Hf5Zr2N7 (C2/m)

The starting structure is that of HfN (Fm-3m), with 2/7 of the Hf replaced by Zr in one ordered arrangement.

How was it computed?
We optimised the atoms and lattice with plane-wave PBE in GPAW, keeping the symmetry. For comparison we relaxed it with the machine-learned potential PET-OMAD-S.

Computing times, on virtual CPUs of a shared server
Method | k-points | One run
PBE (GPAW) | 9×9×4 | 21 min on 8 CPUs
PET-OMAD-S | n/a | under 1 s on 1 CPU
One run is the wall time to compute the 14-atom cell from scratch, at fixed geometry with those k-points, plus any analysis of its bands, orbitals and charges, which differs between methods.

The density of states is a broadened average over interpolated bands, and can be 20% or more from the value at the Fermi level itself.

Where are the atoms?
{"space_group": "C2/m (No. 12)", "abc_angstrom": [14.052, 3.222, 7.898], "angles": [90, 111.9, 90], "sites": [["N", "4i", 0.8608, 0, 0.0756], ["N", "4i", 0.5694, 0, 0.2145], ["N", "4i", 0.2872, 0, 0.3622], ["N", "2c", 0, 0, 0.5], ["Zr", "4i", 0.7149, 0, 0.1416], ["Hf", "2a", 0, 0, 0], ["Hf", "4i", 0.427, 0, 0.2856], ["Hf", "4i", 0.1435, 0, 0.4271]]}

What is known of its stability?
At 0 K, PET-OMAD-S finds no imaginary vibration in a supercell of 56 atoms.

What does the calculation predict?
Method | Formation energy (eV/atom) | Volume per atom (Å³) | Bulk modulus (GPa) | Density of states within 0.4 eV of E_F (states/eV per atom)
PBE | −1.709 | 11.85 | n/a | 0.31
PET-OMAD-S | −1.956 | 11.49 | 259 | n/a

It has no band gap in PBE, and the states at the Fermi level are mainly Hf d and Zr d.